Relaxed structures: SrCu2Se2

One point defect at a time was put into SrCu2Se2: Cu vacancy; Sr vacancy. The perfect cell has 45 atoms. Its lattice was held, and the atoms relaxed.

SrCu2Se2 (P-3m1), relaxed in r2SCAN:
{"group": "P-3m1", "cell": {"a": 4.161, "c": 7.018}, "sites": [["Cu", "2d", "1/3", "2/3", 0.371], ["Se", "2d", "1/3", "2/3", 0.7282], ["Sr", "1a", 0, 0, 0]]}

A neutral Cu vacancy in SrCu2Se2 (P-3m1), 45-atom cell, relaxed in r2SCAN:
{"group": "R3m", "cell": {"a": 12.483, "c": 21.054}, "sites": [["Cu", "3a", 0, 0, 0.3455], ["Cu", "3a", 0, 0, 0.6787], ["Cu", "9b", 0.2173, 0.1087, 0.0968], ["Cu", "9b", 0.2216, 0.4431, 0.0999], ["Cu", "9b", 0.222, 0.4439, 0.4322], ["Cu", "18c", 0.0002, 0.3358, 0.3451], ["Se", "3a", 0, 0, 0.1301], ["Se", "3a", 0, 0, 0.4642], ["Se", "3a", 0, 0, 0.7982], ["Se", "9b", 0.2198, 0.4396, 0.6459], ["Se", "9b", 0.2221, 0.4442, 0.3133], ["Se", "9b", 0.2222, 0.1111, 0.3141], ["Se", "18c", 0.0002, 0.3343, 0.4647], ["Sr", "9b", 0.11, 0.22, 0.2217], ["Sr", "9b", 0.1104, 0.2207, 0.8912], ["Sr", "9b", 0.1109, 0.2219, 0.5557]]}

A neutral Cu vacancy in SrCu2Se2 (P-3m1), 45-atom cell, relaxed in PBEsol:
{"group": "R3m", "cell": {"a": 12.326, "c": 20.805}, "sites": [["Cu", "3a", 0, 0, 0.3455], ["Cu", "3a", 0, 0, 0.6783], ["Cu", "9b", 0.219, 0.1095, 0.0976], ["Cu", "9b", 0.2218, 0.4437, 0.1003], ["Cu", "9b", 0.2221, 0.4441, 0.4324], ["Cu", "18c", 0.0023, 0.3335, 0.678], ["Se", "3a", 0, 0, 0.1291], ["Se", "3a", 0, 0, 0.4643], ["Se", "3a", 0, 0, 0.7979], ["Se", "9b", 0.2209, 0.4418, 0.6464], ["Se", "9b", 0.222, 0.444, 0.3134], ["Se", "9b", 0.2222, 0.4444, 0.9809], ["Se", "18c", 0.0002, 0.3341, 0.4644], ["Sr", "9b", 0.1098, 0.2196, 0.2216], ["Sr", "9b", 0.1106, 0.2211, 0.8908], ["Sr", "9b", 0.111, 0.5555, 0.2226]]}

A neutral Sr vacancy in SrCu2Se2 (P-3m1), 45-atom cell, relaxed in r2SCAN:
{"group": "R-3m", "cell": {"a": 12.483, "c": 21.054}, "sites": [["Cu", "18h", 0.1031, 0.5515, 0.21], ["Cu", "18h", 0.1076, 0.5538, 0.8745], ["Cu", "18h", 0.1103, 0.2207, 0.8779], ["Se", "18h", 0.109, 0.2179, 0.091], ["Se", "18h", 0.1104, 0.2208, 0.4239], ["Se", "18h", 0.1106, 0.5553, 0.4246], ["Sr", "6c", 0, 0, 0.3323], ["Sr", "18f", 0, 0.3283, 0]]}

A neutral Sr vacancy in SrCu2Se2 (P-3m1), 45-atom cell, relaxed in PBEsol:
{"group": "R-3m", "cell": {"a": 12.326, "c": 20.805}, "sites": [["Cu", "18h", 0.1023, 0.5512, 0.2107], ["Cu", "18h", 0.1079, 0.554, 0.8742], ["Cu", "18h", 0.1109, 0.5555, 0.5442], ["Se", "18h", 0.1081, 0.2163, 0.0903], ["Se", "18h", 0.1104, 0.2208, 0.4245], ["Se", "18h", 0.111, 0.2221, 0.7581], ["Sr", "6c", 0, 0, 0.3327], ["Sr", "18f", 0, 0.3291, 0]]}
